Tetragonal Sr4CuO5 from first principles

This crystal was built from Ca4AgO5 (I4/m) by replacing Ag by Cu, then replacing Ca by Sr.

Method
The geometry is from r2SCAN (VASP, 520 eV cutoff) under symmetry constraints. Single-point runs followed with the hybrid HSE06 (VASP). Values from PBEsol (Quantum ESPRESSO) and the machine-learned potential MACE-MPA-0 follow a separate relaxation.

Computing times, on virtual CPUs of a shared Intel Xeon server
Method | k-points | One run
r2SCAN (VASP) | 8×8×8 | not given
r2SCAN (GPAW) | 8×8×8 | 18 min on 8 CPUs
PBEsol (Quantum ESPRESSO) | 8×8×8 | not given
HSE06 (VASP) | 4×4×4 | not given
MACE-MPA-0 | n/a | under 1 s on 1 CPU
PBEsol+DMFT (w2dynamics) | 8×8×8 | not given
One run is the wall time to compute the 10-atom cell from scratch, at fixed geometry with those k-points, plus any analysis of its bands, orbitals and charges, which differs between methods. DMFT's k-points and times are for primitive cells, which can have fewer atoms, and one run covers its bands and all the iterations of its loop.

A machine-learned potential finds that this structure, once disturbed, distorts and gains at least 58 meV per atom. The spins were started parallel, and another order may lie lower.

Structure
{"space_group": "I4/m (No. 87)", "abc_angstrom": [7.784, 7.784, 5.171], "angles": [90, 90, 90], "sites": [["O", "2b", 0, 0, 0.5], ["O", "8h", 0.2729, 0.0884, 0], ["Sr", "8h", 0.2079, 0.4001, 0], ["Cu", "2a", 0, 0, 0]]}

Sr has 6 O at 2.40 to 2.71 Å; Cu has 6 O at 2.23 to 2.59 Å.

Stability
At 0 K, MACE-MPA-0 finds it unstable, with imaginary vibration at the zone centre (down to 169i cm⁻¹).

Properties
Method | Band gap (eV) | Formation energy (eV/atom) | Spin moment per atom (μB) | Volume per atom (Å³)
r2SCAN | 0.34 | −2.410 | 0.10 | 15.67
HSE06 | 2.40 | n/a | 0.10 | n/a
PBEsol | 0.00 | −2.228 | 0.10 | 15.29
MACE-MPA-0 | n/a | −2.294 | n/a | 16.01

In r2SCAN the valence edge is mainly Cu d and O p; the conduction edge is mainly Cu d and O p. Dynamical mean-field theory (PBEsol+DMFT in w2dynamics; U = 9.4 eV and J = 0.98 eV on Cu d; a static U of 8 eV on O p) describes the paramagnet at 600 K. Such results depend on U and J. The paramagnet is an insulator, but the Monte Carlo doesn't settle the size of its gap. It has unscreened d moments of up to 1.0 μB.